Relaxed structures: Ga4Al3N3As4

Biaxial strain was applied to Ga4Al3N3As4 in the (010) plane. Positive strain is tensile. Indices refer to the conventional cell of the ordered crystal (Imm2). The atoms and the rest of the lattice relaxed, so that the only stress is the imposed one.

Ga4Al3N3As4 (Imm2), +1% biaxial strain in the (010) plane, relaxed in r2SCAN (VASP):
{"group": "Imm2", "cell": {"a": 3.654, "b": 3.705, "c": 35.58}, "sites": [["Al", "2a", 0, 0, 0.3004], ["Al", "2a", 0, 0, 0.5761], ["Al", "2a", 0, 0, 0.7153], ["As", "2b", 0, 0.5, 0.1192], ["As", "2b", 0, 0.5, 0.2581], ["As", "2b", 0, 0.5, 0.5332], ["As", "2b", 0, 0.5, 0.9477], ["Ga", "2a", 0, 0, 0.1621], ["Ga", "2a", 0, 0, 0.4045], ["Ga", "2a", 0, 0, 0.8509], ["Ga", "2a", 0, 0, 0.9899], ["N", "2b", 0, 0.5, 0.3765], ["N", "2b", 0, 0.5, 0.6908], ["N", "2b", 0, 0.5, 0.8254]]}

Ga4Al3N3As4 (Imm2), +1% biaxial strain in the (010) plane, relaxed in PBEsol (VASP):
{"group": "Imm2", "cell": {"a": 3.652, "b": 3.703, "c": 35.495}, "sites": [["Al", "2b", 0, 0.5, 0.3009], ["Al", "2b", 0, 0.5, 0.5762], ["Al", "2b", 0, 0.5, 0.7152], ["As", "2a", 0, 0, 0.1197], ["As", "2a", 0, 0, 0.2583], ["As", "2a", 0, 0, 0.5329], ["As", "2a", 0, 0, 0.9471], ["Ga", "2b", 0, 0.5, 0.1629], ["Ga", "2b", 0, 0.5, 0.4037], ["Ga", "2b", 0, 0.5, 0.8507], ["Ga", "2b", 0, 0.5, 0.9895], ["N", "2a", 0, 0, 0.376], ["N", "2a", 0, 0, 0.6911], ["N", "2a", 0, 0, 0.8258]]}

Ga4Al3N3As4 (Imm2), +2% biaxial strain in the (010) plane, relaxed in r2SCAN (VASP):
{"group": "Imm2", "cell": {"a": 3.633, "b": 3.741, "c": 35.932}, "sites": [["Al", "2a", 0, 0, 0.3001], ["Al", "2a", 0, 0, 0.5759], ["Al", "2a", 0, 0, 0.7152], ["As", "2b", 0, 0.5, 0.1192], ["As", "2b", 0, 0.5, 0.2582], ["As", "2b", 0, 0.5, 0.5334], ["As", "2b", 0, 0.5, 0.948], ["Ga", "2a", 0, 0, 0.1617], ["Ga", "2a", 0, 0, 0.4047], ["Ga", "2a", 0, 0, 0.8509], ["Ga", "2a", 0, 0, 0.9898], ["N", "2b", 0, 0.5, 0.3768], ["N", "2b", 0, 0.5, 0.6907], ["N", "2b", 0, 0.5, 0.8254]]}

Ga4Al3N3As4 (Imm2), +2% biaxial strain in the (010) plane, relaxed in PBEsol (VASP):
{"group": "Imm2", "cell": {"a": 3.629, "b": 3.739, "c": 35.847}, "sites": [["Al", "2a", 0, 0, 0.3006], ["Al", "2a", 0, 0, 0.576], ["Al", "2a", 0, 0, 0.7151], ["As", "2b", 0, 0.5, 0.1197], ["As", "2b", 0, 0.5, 0.2584], ["As", "2b", 0, 0.5, 0.5331], ["As", "2b", 0, 0.5, 0.9476], ["Ga", "2a", 0, 0, 0.1625], ["Ga", "2a", 0, 0, 0.4038], ["Ga", "2a", 0, 0, 0.8507], ["Ga", "2a", 0, 0, 0.9894], ["N", "2b", 0, 0.5, 0.3764], ["N", "2b", 0, 0.5, 0.6909], ["N", "2b", 0, 0.5, 0.8258]]}

Ga4Al3N3As4 (Imm2), +3% biaxial strain in the (010) plane, relaxed in r2SCAN (VASP):
{"group": "Imm2", "cell": {"a": 3.614, "b": 3.778, "c": 36.285}, "sites": [["Al", "2a", 0, 0, 0.2997], ["Al", "2a", 0, 0, 0.5757], ["Al", "2a", 0, 0, 0.7152], ["As", "2b", 0, 0.5, 0.1192], ["As", "2b", 0, 0.5, 0.2582], ["As", "2b", 0, 0.5, 0.5336], ["As", "2b", 0, 0.5, 0.9484], ["Ga", "2a", 0, 0, 0.1615], ["Ga", "2a", 0, 0, 0.4048], ["Ga", "2a", 0, 0, 0.8509], ["Ga", "2a", 0, 0, 0.9899], ["N", "2b", 0, 0.5, 0.3771], ["N", "2b", 0, 0.5, 0.6904], ["N", "2b", 0, 0.5, 0.8253]]}

Ga4Al3N3As4 (Imm2), +3% biaxial strain in the (010) plane, relaxed in PBEsol (VASP):
{"group": "Imm2", "cell": {"a": 3.607, "b": 3.776, "c": 36.198}, "sites": [["Al", "2a", 0, 0, 0.3003], ["Al", "2a", 0, 0, 0.5758], ["Al", "2a", 0, 0, 0.715], ["As", "2b", 0, 0.5, 0.1197], ["As", "2b", 0, 0.5, 0.2585], ["As", "2b", 0, 0.5, 0.5333], ["As", "2b", 0, 0.5, 0.9479], ["Ga", "2a", 0, 0, 0.1621], ["Ga", "2a", 0, 0, 0.404], ["Ga", "2a", 0, 0, 0.8508], ["Ga", "2a", 0, 0, 0.9893], ["N", "2b", 0, 0.5, 0.3768], ["N", "2b", 0, 0.5, 0.6907], ["N", "2b", 0, 0.5, 0.8257]]}

Ga4Al3N3As4 (Imm2), +3% biaxial strain in the (010) plane, other dimensions held, relaxed in r2SCAN (VASP):
{"group": "Imm2", "cell": {"a": 3.676, "b": 3.778, "c": 36.285}, "sites": [["Al", "2b", 0, 0.5, 0.2999], ["Al", "2b", 0, 0.5, 0.5759], ["Al", "2b", 0, 0.5, 0.7154], ["As", "2a", 0, 0, 0.1191], ["As", "2a", 0, 0, 0.2581], ["As", "2a", 0, 0, 0.5334], ["As", "2a", 0, 0, 0.9481], ["Ga", "2b", 0, 0.5, 0.1616], ["Ga", "2b", 0, 0.5, 0.4049], ["Ga", "2b", 0, 0.5, 0.8509], ["Ga", "2b", 0, 0.5, 0.99], ["N", "2a", 0, 0, 0.3768], ["N", "2a", 0, 0, 0.6906], ["N", "2a", 0, 0, 0.8252]]}

Ga4Al3N3As4 (Imm2), +3% biaxial strain in the (010) plane, other dimensions held, relaxed in PBEsol (VASP):
{"group": "Imm2", "cell": {"a": 3.679, "b": 3.776, "c": 36.198}, "sites": [["Al", "2a", 0, 0, 0.3005], ["Al", "2a", 0, 0, 0.576], ["Al", "2a", 0, 0, 0.7153], ["As", "2b", 0, 0.5, 0.1196], ["As", "2b", 0, 0.5, 0.2584], ["As", "2b", 0, 0.5, 0.5331], ["As", "2b", 0, 0.5, 0.9476], ["Ga", "2a", 0, 0, 0.1623], ["Ga", "2a", 0, 0, 0.4041], ["Ga", "2a", 0, 0, 0.8508], ["Ga", "2a", 0, 0, 0.9895], ["N", "2b", 0, 0.5, 0.3764], ["N", "2b", 0, 0.5, 0.6909], ["N", "2b", 0, 0.5, 0.8257]]}
